Relaxed structures: Y2NBi

Biaxial strain was applied to Y2NBi in the (110) plane. Positive strain is tensile. Indices refer to the conventional cell of the ordered crystal (P4/nmm). The atoms and the rest of the lattice relaxed, so that the only stress is the imposed one.

Y2NBi (P4/nmm), relaxed in optB86b-vdW (VASP):
{"group": "P4/nmm", "origin": 2, "cell": {"a": 4.533, "c": 8.979}, "sites": [["Bi", "2c", 0.25, 0.25, 0.3122], ["N", "2c", 0.25, 0.25, 0.9241], ["Y", "2a", 0.25, 0.75, 0], ["Y", "2c", 0.25, 0.25, 0.6789]]}

Y2NBi (P4/nmm), relaxed in r2SCAN+SOC (our DFT code):
{"group": "P4/nmm", "origin": 2, "cell": {"a": 4.541, "c": 9.066}, "sites": [["Bi", "2c", 0.25, 0.25, 0.3139], ["N", "2c", 0.25, 0.25, 0.9233], ["Y", "2a", 0.25, 0.75, 0], ["Y", "2c", 0.25, 0.25, 0.6801]]}

Y2NBi (P4/nmm), relaxed in TM (VASP):
{"group": "P4/nmm", "origin": 2, "cell": {"a": 4.535, "c": 8.928}, "sites": [["Bi", "2c", 0.25, 0.25, 0.3101], ["N", "2c", 0.25, 0.25, 0.924], ["Y", "2a", 0.25, 0.75, 0], ["Y", "2c", 0.25, 0.25, 0.6773]]}

Y2NBi (P4/nmm), relaxed in HSE12+SOC (our DFT code):
{"group": "P4/nmm", "origin": 2, "cell": {"a": 4.529, "c": 9.033}, "sites": [["Bi", "2c", 0.25, 0.25, 0.3139], ["N", "2c", 0.25, 0.25, 0.9235], ["Y", "2a", 0.25, 0.75, 0], ["Y", "2c", 0.25, 0.25, 0.6801]]}

Y2NBi (P4/nmm), relaxed in AM05 (SIESTA):
{"group": "P4/nmm", "origin": 2, "cell": {"a": 4.519, "c": 8.932}, "sites": [["Bi", "2c", 0.25, 0.25, 0.3114], ["N", "2c", 0.25, 0.25, 0.924], ["Y", "2a", 0.25, 0.75, 0], ["Y", "2c", 0.25, 0.25, 0.6787]]}

Y2NBi (P4/nmm), -2% biaxial strain in the (110) plane, relaxed in r2SCAN (our DFT code):
{"group": "Cmme", "cell": {"a": 6.302, "b": 6.465, "c": 8.881}, "sites": [["Bi", "4g", 0, 0.25, 0.6882], ["N", "4g", 0, 0.25, 0.0773], ["Y", "4a", 0.25, 0, 0], ["Y", "4g", 0, 0.25, 0.3242]]}

Y2NBi (P4/nmm), -2% biaxial strain in the (110) plane, relaxed in PBEsol (our DFT code):
{"group": "Cmme", "cell": {"a": 6.248, "b": 6.413, "c": 8.748}, "sites": [["Bi", "4g", 0, 0.25, 0.69], ["N", "4g", 0, 0.25, 0.077], ["Y", "4a", 0.25, 0, 0], ["Y", "4g", 0, 0.25, 0.3252]]}

Y2NBi (P4/nmm), -2% biaxial strain in the (110) plane, relaxed in r2SCAN+SOC (our DFT code):
{"group": "Cmme", "cell": {"a": 6.294, "b": 6.458, "c": 8.885}, "sites": [["Bi", "4g", 0, 0.25, 0.6874], ["N", "4g", 0, 0.25, 0.0776], ["Y", "4a", 0.25, 0, 0], ["Y", "4g", 0, 0.25, 0.3241]]}

Y2NBi (P4/nmm), -2% biaxial strain in the (110) plane, relaxed in HSE06 (our DFT code):
{"group": "Cmme", "cell": {"a": 6.29, "b": 6.451, "c": 8.848}, "sites": [["Bi", "4g", 0, 0.25, 0.6885], ["N", "4g", 0, 0.25, 0.077], ["Y", "4a", 0.25, 0, 0], ["Y", "4g", 0, 0.25, 0.324]]}

Y2NBi (P4/nmm), -2% biaxial strain in the (110) plane, relaxed in HSE12+SOC (our DFT code):
{"group": "Cmme", "cell": {"a": 6.276, "b": 6.438, "c": 8.852}, "sites": [["Bi", "4g", 0, 0.25, 0.6875], ["N", "4g", 0, 0.25, 0.0775], ["Y", "4a", 0.25, 0, 0], ["Y", "4g", 0, 0.25, 0.3241]]}

Y2NBi (P4/nmm), -2% biaxial strain in the (110) plane, relaxed in AM05 (SIESTA):
{"group": "Cmme", "cell": {"a": 6.263, "b": 6.429, "c": 8.753}, "sites": [["Bi", "4g", 0, 0.25, 0.6903], ["N", "4g", 0, 0.25, 0.0766], ["Y", "4a", 0.25, 0, 0], ["Y", "4g", 0, 0.25, 0.3254]]}

Y2NBi (P4/nmm), -1% biaxial strain in the (110) plane, relaxed in r2SCAN (our DFT code):
{"group": "Cmme", "cell": {"a": 6.366, "b": 6.447, "c": 8.972}, "sites": [["Bi", "4g", 0, 0.25, 0.6875], ["N", "4g", 0, 0.25, 0.0769], ["Y", "4a", 0.25, 0, 0], ["Y", "4g", 0, 0.25, 0.3222]]}

Y2NBi (P4/nmm), -1% biaxial strain in the (110) plane, relaxed in PBEsol (our DFT code):
{"group": "Cmme", "cell": {"a": 6.311, "b": 6.393, "c": 8.837}, "sites": [["Bi", "4g", 0, 0.25, 0.689], ["N", "4g", 0, 0.25, 0.0766], ["Y", "4a", 0.25, 0, 0], ["Y", "4g", 0, 0.25, 0.3232]]}

Y2NBi (P4/nmm), -1% biaxial strain in the (110) plane, relaxed in r2SCAN+SOC (our DFT code):
{"group": "Cmme", "cell": {"a": 6.358, "b": 6.439, "c": 8.975}, "sites": [["Bi", "4g", 0, 0.25, 0.6867], ["N", "4g", 0, 0.25, 0.0772], ["Y", "4a", 0.25, 0, 0], ["Y", "4g", 0, 0.25, 0.3221]]}

Y2NBi (P4/nmm), -1% biaxial strain in the (110) plane, relaxed in HSE06 (our DFT code):
{"group": "Cmme", "cell": {"a": 6.354, "b": 6.434, "c": 8.938}, "sites": [["Bi", "4g", 0, 0.25, 0.6877], ["N", "4g", 0, 0.25, 0.0766], ["Y", "4a", 0.25, 0, 0], ["Y", "4g", 0, 0.25, 0.322]]}

Y2NBi (P4/nmm), -1% biaxial strain in the (110) plane, relaxed in HSE12+SOC (our DFT code):
{"group": "Cmme", "cell": {"a": 6.34, "b": 6.42, "c": 8.942}, "sites": [["Bi", "4g", 0, 0.25, 0.6867], ["N", "4g", 0, 0.25, 0.0771], ["Y", "4a", 0.25, 0, 0], ["Y", "4g", 0, 0.25, 0.3221]]}

Y2NBi (P4/nmm), -1% biaxial strain in the (110) plane, relaxed in AM05 (SIESTA):
{"group": "Cmme", "cell": {"a": 6.327, "b": 6.409, "c": 8.842}, "sites": [["Bi", "4g", 0, 0.25, 0.6893], ["N", "4g", 0, 0.25, 0.0764], ["Y", "4a", 0.25, 0, 0], ["Y", "4g", 0, 0.25, 0.3234]]}

Y2NBi (P4/nmm), +1% biaxial strain in the (110) plane, relaxed in r2SCAN (our DFT code):
{"group": "Cmme", "cell": {"a": 6.414, "b": 6.494, "c": 9.153}, "sites": [["Bi", "4g", 0, 0.25, 0.3135], ["N", "4g", 0, 0.25, 0.924], ["Y", "4a", 0.25, 0, 0], ["Y", "4g", 0, 0.25, 0.6823]]}

Y2NBi (P4/nmm), +1% biaxial strain in the (110) plane, relaxed in PBEsol (our DFT code):
{"group": "Cmme", "cell": {"a": 6.359, "b": 6.439, "c": 9.015}, "sites": [["Bi", "4g", 0, 0.25, 0.3123], ["N", "4g", 0, 0.25, 0.9243], ["Y", "4a", 0.25, 0, 0], ["Y", "4g", 0, 0.25, 0.6813]]}

Y2NBi (P4/nmm), +1% biaxial strain in the (110) plane, relaxed in r2SCAN+SOC (our DFT code):
{"group": "Cmme", "cell": {"a": 6.406, "b": 6.486, "c": 9.157}, "sites": [["Bi", "4g", 0, 0.25, 0.3143], ["N", "4g", 0, 0.25, 0.9238], ["Y", "4a", 0.25, 0, 0], ["Y", "4g", 0, 0.25, 0.6824]]}

Y2NBi (P4/nmm), +1% biaxial strain in the (110) plane, relaxed in HSE06 (our DFT code):
{"group": "Cmme", "cell": {"a": 6.403, "b": 6.482, "c": 9.119}, "sites": [["Bi", "4g", 0, 0.25, 0.3133], ["N", "4g", 0, 0.25, 0.9243], ["Y", "4a", 0.25, 0, 0], ["Y", "4g", 0, 0.25, 0.6824]]}

Y2NBi (P4/nmm), +1% biaxial strain in the (110) plane, relaxed in HSE12+SOC (our DFT code):
{"group": "Cmme", "cell": {"a": 6.389, "b": 6.468, "c": 9.123}, "sites": [["Bi", "4g", 0, 0.25, 0.3143], ["N", "4g", 0, 0.25, 0.924], ["Y", "4a", 0.25, 0, 0], ["Y", "4g", 0, 0.25, 0.6824]]}

Y2NBi (P4/nmm), +1% biaxial strain in the (110) plane, relaxed in AM05 (SIESTA):
{"group": "Cmme", "cell": {"a": 6.375, "b": 6.455, "c": 9.021}, "sites": [["Bi", "4g", 0, 0.25, 0.312], ["N", "4g", 0, 0.25, 0.9245], ["Y", "4a", 0.25, 0, 0], ["Y", "4g", 0, 0.25, 0.681]]}

Y2NBi (P4/nmm), +2% biaxial strain in the (110) plane, relaxed in r2SCAN (our DFT code):
{"group": "Cmme", "cell": {"a": 6.399, "b": 6.559, "c": 9.244}, "sites": [["Bi", "4g", 0, 0.25, 0.3136], ["N", "4g", 0, 0.25, 0.9246], ["Y", "4a", 0.25, 0, 0], ["Y", "4g", 0, 0.25, 0.6848]]}

Y2NBi (P4/nmm), +2% biaxial strain in the (110) plane, relaxed in PBEsol (our DFT code):
{"group": "Cmme", "cell": {"a": 6.343, "b": 6.503, "c": 9.105}, "sites": [["Bi", "4g", 0, 0.25, 0.3126], ["N", "4g", 0, 0.25, 0.9248], ["Y", "4a", 0.25, 0, 0], ["Y", "4g", 0, 0.25, 0.6837]]}

Y2NBi (P4/nmm), +2% biaxial strain in the (110) plane, relaxed in optB86b-vdW (VASP):
{"group": "Cmme", "cell": {"a": 6.379, "b": 6.538, "c": 9.158}, "sites": [["Bi", "4g", 0, 0.25, 0.3132], ["N", "4g", 0, 0.25, 0.9251], ["Y", "4a", 0.25, 0, 0], ["Y", "4g", 0, 0.25, 0.6836]]}

Y2NBi (P4/nmm), +2% biaxial strain in the (110) plane, relaxed in r2SCAN+SOC (our DFT code):
{"group": "Cmme", "cell": {"a": 6.391, "b": 6.551, "c": 9.247}, "sites": [["Bi", "4g", 0, 0.25, 0.3145], ["N", "4g", 0, 0.25, 0.9244], ["Y", "4a", 0.25, 0, 0], ["Y", "4g", 0, 0.25, 0.6849]]}

Y2NBi (P4/nmm), +2% biaxial strain in the (110) plane, relaxed in TM (VASP):
{"group": "Cmme", "cell": {"a": 6.383, "b": 6.541, "c": 9.107}, "sites": [["Bi", "4g", 0, 0.25, 0.3111], ["N", "4g", 0, 0.25, 0.925], ["Y", "4a", 0.25, 0, 0], ["Y", "4g", 0, 0.25, 0.682]]}

Y2NBi (P4/nmm), +2% biaxial strain in the (110) plane, relaxed in HSE06 (our DFT code):
{"group": "Cmme", "cell": {"a": 6.389, "b": 6.547, "c": 9.209}, "sites": [["Bi", "4g", 0, 0.25, 0.3135], ["N", "4g", 0, 0.25, 0.9249], ["Y", "4a", 0.25, 0, 0], ["Y", "4g", 0, 0.25, 0.6849]]}

Y2NBi (P4/nmm), +2% biaxial strain in the (110) plane, relaxed in HSE12+SOC (our DFT code):
{"group": "Cmme", "cell": {"a": 6.375, "b": 6.532, "c": 9.213}, "sites": [["Bi", "4g", 0, 0.25, 0.3144], ["N", "4g", 0, 0.25, 0.9246], ["Y", "4a", 0.25, 0, 0], ["Y", "4g", 0, 0.25, 0.6849]]}

Y2NBi (P4/nmm), +2% biaxial strain in the (110) plane, relaxed in AM05 (SIESTA):
{"group": "Cmme", "cell": {"a": 6.36, "b": 6.519, "c": 9.11}, "sites": [["Bi", "4g", 0, 0.25, 0.3124], ["N", "4g", 0, 0.25, 0.925], ["Y", "4a", 0.25, 0, 0], ["Y", "4g", 0, 0.25, 0.6835]]}

Y2NBi (P4/nmm), +2% biaxial strain in the (110) plane, other dimensions held, relaxed in r2SCAN (our DFT code):
{"group": "Cmme", "cell": {"a": 6.43, "b": 6.559, "c": 9.244}, "sites": [["Bi", "4g", 0, 0.25, 0.3135], ["N", "4g", 0, 0.25, 0.9248], ["Y", "4a", 0.25, 0, 0], ["Y", "4g", 0, 0.25, 0.6851]]}

Y2NBi (P4/nmm), +2% biaxial strain in the (110) plane, other dimensions held, relaxed in PBEsol (our DFT code):
{"group": "Cmme", "cell": {"a": 6.375, "b": 6.503, "c": 9.105}, "sites": [["Bi", "4g", 0, 0.25, 0.3125], ["N", "4g", 0, 0.25, 0.9252], ["Y", "4a", 0.25, 0, 0], ["Y", "4g", 0, 0.25, 0.6841]]}

Y2NBi (P4/nmm), +2% biaxial strain in the (110) plane, other dimensions held, relaxed in r2SCAN+SOC (our DFT code):
{"group": "Cmme", "cell": {"a": 6.422, "b": 6.551, "c": 9.247}, "sites": [["Bi", "4g", 0, 0.25, 0.3144], ["N", "4g", 0, 0.25, 0.9246], ["Y", "4a", 0.25, 0, 0], ["Y", "4g", 0, 0.25, 0.6852]]}

Y2NBi (P4/nmm), +2% biaxial strain in the (110) plane, other dimensions held, relaxed in HSE06 (our DFT code):
{"group": "Cmme", "cell": {"a": 6.418, "b": 6.547, "c": 9.209}, "sites": [["Bi", "4g", 0, 0.25, 0.3134], ["N", "4g", 0, 0.25, 0.9251], ["Y", "4a", 0.25, 0, 0], ["Y", "4g", 0, 0.25, 0.6852]]}

Y2NBi (P4/nmm), +2% biaxial strain in the (110) plane, other dimensions held, relaxed in HSE12+SOC (our DFT code):
{"group": "Cmme", "cell": {"a": 6.404, "b": 6.532, "c": 9.213}, "sites": [["Bi", "4g", 0, 0.25, 0.3144], ["N", "4g", 0, 0.25, 0.9248], ["Y", "4a", 0.25, 0, 0], ["Y", "4g", 0, 0.25, 0.6852]]}

Y2NBi (P4/nmm), +2% biaxial strain in the (110) plane, other dimensions held, relaxed in AM05 (SIESTA):
{"group": "Cmme", "cell": {"a": 6.391, "b": 6.519, "c": 9.11}, "sites": [["Bi", "4g", 0, 0.25, 0.3123], ["N", "4g", 0, 0.25, 0.9253], ["Y", "4a", 0.25, 0, 0], ["Y", "4g", 0, 0.25, 0.6838]]}
